Magnetic moments of NaLi4CrO4 (Pmmn)

The starting structure is that of Na5InO4 (Pmmn), with In replaced by Cr, and the Na on one of its sites replaced by Li.

Method
VASP relaxed the atoms and the lattice in PBE+U, with PBE PAW potentials (Li_sv, O, Na_pv, Cr_pv), a 520 eV cutoff, Gaussian smearing of 0.05 eV, U = 3.7 eV on Cr d and 4×3×5 k-points along the computed cell's own vectors. r2SCAN was run once at that geometry, with no U, from the same starting spins. Its potential for Cr has the 3p shell in the core. The spins are collinear and spin–orbit coupling is left out, so no moment has an orbital part. An atom's moment is the part within a sphere round it, so the atoms' moments needn't add up to the cell's. In a test, such moments on V to Ni lay typically 0.2 to 0.4 μB from measured ordered moments. In a test, a search of spin orders like the one below ended with antiparallel spins for three in four known antiferromagnets, and with parallel ones for seven in eight ferromagnets.

Computing times, on virtual CPUs of a shared Intel Xeon server
Method | k-points | Work | Runs | Total CPU time
PBE+U (VASP) | 4×3×5 | 1 cell of 20 atoms, relaxed | 4 | 39 min
r2SCAN (VASP) | 4×3×5 | 1 cell of 20 atoms, fixed geometry | 1 | 23 min
A total includes any relaxation, mostly from another method's geometry, and further runs for band edges, spin states, other properties or references, whose cells and meshes can differ.

A machine-learned potential finds that the relaxed structure, once disturbed, distorts and gains about 14 meV per atom or more. The PBE+U formation energy is against the pure elements, each relaxed by the same method but with no U on Cr. It includes the fitted corrections of Wang et al. (2021) that the Materials Project uses: −0.687 eV for each O and −1.999 eV for each Cr. In a test on known compounds, such values lay typically 0.05 eV per atom from measured enthalpies, and over 0.18 in one case of ten. It doesn't show whether the crystal is stable against other compounds.

Structure
The crystal is orthorhombic, Pmmn (No. 59, origin choice 1), with a = 6.539 Å, b = 7.419 Å, c = 4.666 Å. These and the sites are of the conventional cell, and the computed one has 20 atoms.

Element | Site | Position | Spin moment in PBE+U (μB) | Spin moment in r2SCAN (μB)
Li | 8g | 0.2567, 0.3123, 0.2431 | 0.00 | 0.00
O | 4e | 0, 0.2336, 0.0422 | 0.01 | 0.03
O | 4f | 0.2328, 0, 0.4804 | 0.00 | 0.03
Na | 2b | 1/2, 0, 0.1970 | 0.00 | 0.00
Cr | 2a | 0, 0, 0.2453 | 2.84 | 2.73

Results
Property | Method and value
Net spin moment of the 20-atom cell | PBE+U gives 6.00 μB, r2SCAN gives 6.00 μB
Formation energy | PBE+U gives −1.966 eV/atom
Volume | PBE+U gives 11.32 Å³ per atom

In PBE+U the state given has parallel spins, and a gap at the computed k-points. Its spins started with sizes of 4 μB on Cr. The crystal was first relaxed from a start with parallel spins, and one other pattern of signs was then tried at that geometry. The first state is the one given. The other had antiparallel spins that cancel, and lay 286 meV per atom of Cr above it. An order that wasn't tried may lie lower. The relaxation kept the symmetry of the atoms and their starting spins. Any distortions of under 0.02 Å were then averaged out.